Orthorhombic Nb3Co4Ge2Si2 from first principles

Nb3Co4Ge2Si2 was derived from Zr3Co4Ge2Si2 (Immm) by replacing Zr by Nb.

We optimised the atoms and lattice with plane-wave r2SCAN, keeping the symmetry. For comparison we relaxed it with the hybrid HSE06 and PBEsol.

Computing times, on virtual CPUs of a shared AMD EPYC server
Method | k-points | One run
r2SCAN | 9×9×9 | 2.4 min on 1 CPU
PBEsol | 9×9×9 | 80 s on 1 CPU
r2SCAN+rVV10 | 9×9×9 | 59 s on 2 CPUs
HSE06 | 9×9×9 | 59 s on 16 CPUs
HISS | 9×9×9 | 68 s on 16 CPUs
One run is the wall time to compute the 11-atom cell from scratch, at fixed geometry with those k-points, plus any analysis of its bands, orbitals and charges, which differs between methods.

The properties listed below are for a state with no moment on Co. HSE06 tends to make a metal's bands too wide and its moments too large, so a GGA is often nearer to measurement. The density of states is a broadened average over interpolated bands, and can be 20% or more from the value at the Fermi level itself.

The crystal is orthorhombic (Immm). Its primitive cell in fractional coordinates:
a, b, c = 3.721, 6.369, 7.187 Å; α, β, γ = 116.3°, 105°, 90°
Si 0.7871 0.7871 0.5743
Si 0.2129 0.2129 0.4257
Co 0.6809 0.9798 0.3619
Co 0.3191 0.0202 0.6381
Co 0.6809 0.382 0.3619
Co 0.3191 0.618 0.6381
Ge 0.5 0.7027 0
Ge 0.5 0.2973 0
Nb 0 0 0
Nb 0.1282 0.6282 0.2565
Nb 0.8718 0.3718 0.7435

Property | Method and value
Formation energy (eV/atom) | r2SCAN gives −0.475, HSE06 gives −0.376, PBEsol gives −0.606
Volume per atom (Å³) | r2SCAN gives 13.29, HSE06 gives 13.09, PBEsol gives 13.14
Bulk modulus (GPa) | r2SCAN gives 218, PBEsol gives 221
Density of states within 0.4 eV of E_F (states/eV per atom) | r2SCAN gives 0.56, HSE06 gives 0.34, PBEsol gives 0.63
Shear modulus (GPa) | r2SCAN gives 120, PBEsol gives 115
Debye temperature from elasticity (K) | r2SCAN gives 537, PBEsol gives 526

It has no band gap in r2SCAN, and the states at the Fermi level are mainly Co d and Nb d. It has none in HSE06 or HISS either.

At 0 K, PBEsol finds no imaginary vibration at the zone centre.